Relaxed structures: MnFe

Films of MnFe with (110) faces were cut to different thicknesses. Each has the bulk's composition, and bare surfaces. The in-plane lattice was held at the bulk's, and all atoms relaxed.

The (110) surface of MnFe (Pm-3m), 3.9 Å film, spin-polarized, relaxed in PBEsol (VASP) (doubtful):
4
Lattice="2.7721 0 0 0 3.9204 0 0 0 14.9602" pbc="T T F"
Mn 1.386 0 6.242
Fe 0 1.96 6.738
Fe 0 0 8.222
Mn 1.386 1.96 8.718

The (110) surface of MnFe (Pm-3m), 5.9 Å film, spin-polarized, relaxed in PBEsol (VASP):
6
Lattice="2.7721 0 0 0 3.9204 0 0 0 16.9204" pbc="T T F"
Mn 1.386 0 6.54
Fe 0 1.96 6.562
Fe 0 0 8.46
Mn 1.386 1.96 8.46
Mn 1.386 0 10.38
Fe 0 1.96 10.359
